Relaxed structures: NiSi2

In NiSi2, every Ni atom was replaced by Ti, Co or Ru. Each began in the structure of NiSi2, and the atoms and the lattice relaxed within its symmetry.

RuSi2 (Fm-3m), held on the lattice of NiSi2, relaxed in PBE (GPAW):
{"group": "Fm-3m", "cell": {"a": 5.451}, "sites": [["Ru", "4a", 0, 0, 0], ["Si", "8c", 0.25, 0.25, 0.25]]}
